Tetragonal InNi2Si2 from first principles

InNi2Si2 was built from MgNi2Si2 (I4/mmm) by replacing Mg by In.

Our DFT code relaxed the cell in r2SCAN, with our DFT code's soft PAW datasets, plane waves to 500 eV, Gaussian smearing of 0.1 eV. A copy was also relaxed with PBEsol (our DFT code).

Computing times, on virtual CPUs of a shared AMD EPYC server
Method | k-points | One run
r2SCAN (our DFT code) | 10×10×10 | 37 s on 1 CPU
r2SCAN (VASP) | 10×10×10 | not given
PBEsol (our DFT code) | 10×10×10 | 22 s on 1 CPU
SCAN (VASP) | 10×10×10 | not given
TM (VASP) | 10×10×10 | not given
HSE06 (our DFT code) | 8×8×8 | 31 s on 4 CPUs
HISS (our DFT code) | 8×8×8 | 30 s on 4 CPUs
PBEsol+DMFT (w2dynamics) | 14×14×14 | not given
One run is the wall time to compute the 5-atom cell from scratch, at fixed geometry with those k-points, plus any analysis of its bands, orbitals and charges, which differs between methods. DMFT's k-points and times are for primitive cells, which can have fewer atoms, and one run covers its bands and all the iterations of its loop.

The properties listed below are for a state with no moment on Ni. The plasma energy is the unscreened one, from the bands' slopes on the Fermi surface, which was sampled on a fine grid of its own, and not on the k-mesh. It is not the plasmon's energy, which is shifted by transitions between bands. Among metals that have been measured, Drude fits to optical data mostly come within 10% of such values for simple and noble metals. They are up to about 40% lower for transition metals and their compounds, and lower still for strongly correlated ones. The mean over directions is a root mean square. The product ρλ of resistivity and mean free path follows from the Fermi surface alone, which was sampled on a fine grid of its own, and not on the k-mesh. It assumes one mean free path λ for all electrons, and gives neither ρ nor λ by itself. The smaller it is, the less resistivity a thin film's or wire's surfaces add. As a guide to real films it is rough: among metals that have been measured, fits to resistivity against thickness match it for some, and are larger for most, at times tenfold. The mean over directions is a harmonic one.

The crystal is tetragonal (I4/mmm). Its primitive cell in extended XYZ format, in Å:
5
Lattice="0 -3.9886 0 -3.9886 0 0 1.9943 -1.9943 -4.6145" pbc="T T T"
In 0 0 0
Si -1.994 -1.994 -1.166
Si 0 -3.989 -3.449
Ni -1.994 -3.989 -2.307
Ni 0 -1.994 -2.307

Method | Formation energy (eV/atom) | Volume per atom (Å³) | Drude plasma energy (mean over directions), in eV | Resistivity times mean free path, ρλ (mean over directions), in 10⁻¹⁶ Ω m²
r2SCAN | −0.130 | 14.68 | 6.48 | 8.70
PBEsol | −0.217 | 14.55 | 6.46 | 8.49

It has no band gap in r2SCAN. It has none in HSE06 or HISS either. Dynamical mean-field theory (PBEsol+DMFT in w2dynamics; U = 8.5 eV and J = 0.93 eV on Ni d) describes the paramagnet at 600 K. Such results depend on U and J. The paramagnet is a Fermi liquid. It has a mass enhancement of 1.1 and no large unscreened d moment.

At 0 K, PBEsol finds an imaginary vibration in a supercell of 320 atoms, which may only come from too few k-points.